Tetragonal ZnCuO2 from first principles

ZnCuO2 was modelled from CaCdO2 (P4/mmm) by replacing Ca by Zn, then replacing Cd by Cu.

The geometry is from PBEsol (Quantum ESPRESSO, 45 Ry cutoff) under symmetry constraints. Values from the machine-learned potential MACE-MPA-0 and r2SCAN (our DFT code) follow a separate relaxation.

Computing times, on virtual CPUs of a shared Intel Xeon (Granite Rapids) server
Method | k-points | One run
PBEsol (Quantum ESPRESSO) | 13×13×9 | 2.6 min on 1 CPU
r2SCAN (our DFT code) | 13×13×9 | not given
MACE-MPA-0 | n/a | under 1 s on 1 CPU
One run is the wall time to compute the 4-atom cell from scratch, at fixed geometry with those k-points, plus any analysis of its bands, orbitals and charges, which differs between methods.

A machine-learned potential finds that this structure, once disturbed, distorts and gains at least 36 meV per atom. The density of states is a broadened average over interpolated bands, and can be 20% or more from the value at the Fermi level itself. The Fermi velocity is from interpolated bands, which at times puts it 10 to 20% too low.

The crystal is tetragonal (P4/mmm). Its primitive cell in JSON:
{"lattice_angstrom": [[2.9888, 0.0, 0.0], [0.0, 2.9888, 0.0], [0.0, 0.0, 4.2143]], "species": ["O", "O", "Zn", "Cu"], "fractional": [[0.5, 0.5, 0.0], [0.0, 0.0, 0.5], [0.5, 0.5, 0.5], [0.0, 0.0, 0.0]]}

Formation energy (eV/atom): PBEsol gives −0.916, r2SCAN gives −1.048
Volume per atom (Å³): PBEsol gives 9.41, MACE-MPA-0 gives 9.87, r2SCAN gives 9.45
Bulk modulus (GPa): MACE-MPA-0 gives 181
Density of states at E_F (states/eV per atom): PBEsol gives 0.36, r2SCAN gives 0.36
Mean Fermi velocity (10⁵ m/s): PBEsol gives 4.7, r2SCAN gives 4.7

It has no band gap in PBEsol, and the states at the Fermi level are mainly Cu d and O p.

At 0 K, MACE-MPA-0 finds it unstable, with imaginary vibration in a supercell of 32 atoms (down to 229i cm⁻¹).